Trigonal K2CdSnBi2 from first principles

K2CdSnBi2 was modelled from K2PbSnAs2 (P3m1) by replacing As by Bi, then replacing Pb by Cd.

Our DFT code relaxed the cell in PBEsol, with our DFT code's soft PAW datasets, plane waves to 420 eV, Gaussian smearing of 0.1 eV. A copy was also relaxed with the hybrid HSE06 (our DFT code), the machine-learned potential PET-MAD-S 1.6 and r2SCAN (our DFT code).

Computing times, on virtual CPUs of a shared AMD EPYC server
Method | k-points | One run
PBEsol (our DFT code) | 10×10×3 | 60 s on 1 CPU
r2SCAN (our DFT code) | 10×10×3 | 54 s on 1 CPU
TASK (VASP) | 10×10×3 | not given
HSE06 (our DFT code) | 10×10×3 | 76 s on 8 CPUs
HISS (our DFT code) | 10×10×3 | 83 s on 8 CPUs
PET-MAD-S 1.6 | n/a | under 1 s on 1 CPU
One run is the wall time to compute the 6-atom cell from scratch, at fixed geometry with those k-points, plus any analysis of its bands, orbitals and charges, which differs between methods.

data_K2CdSnBi2
_symmetry_space_group_name_H-M 'P3m1'
_symmetry_Int_Tables_number 156
_cell_length_a 4.774
_cell_length_b 4.774
_cell_length_c 11.99
_cell_angle_alpha 90
_cell_angle_beta 90
_cell_angle_gamma 120
loop_
_atom_site_label
_atom_site_fract_x
_atom_site_fract_y
_atom_site_fract_z
K1 0 0 0.9974
K2 0.3333 0.6667 0.5072
Bi1 0 0 0.3191
Bi2 0.3333 0.6667 0.8011
Sn1 0.6667 0.3333 0.2045
Cd1 0.6667 0.3333 0.7621

Property | PBEsol | HSE06 | PET-MAD-S 1.6 | r2SCAN
Formation energy (eV/atom) | −0.207 | −0.270 | −0.324 | −0.309
Volume per atom (Å³) | 39.44 | 40.93 | 40.31 | 40.51
Bulk modulus (GPa) | n/a | 18 | 18 | n/a
Shear modulus (GPa) | n/a | 4 | 9 | n/a
Highest TO phonon at Γ (cm⁻¹) | 148 | 149 | 147 | 147

It has no band gap in PBEsol. It has none in HSE06 or HISS either.

At 0 K, PBEsol finds almost no stiffness against one strain, though local-orbital PBEsol+D3(BJ) in the program SIESTA finds no imaginary vibration at the zone centre.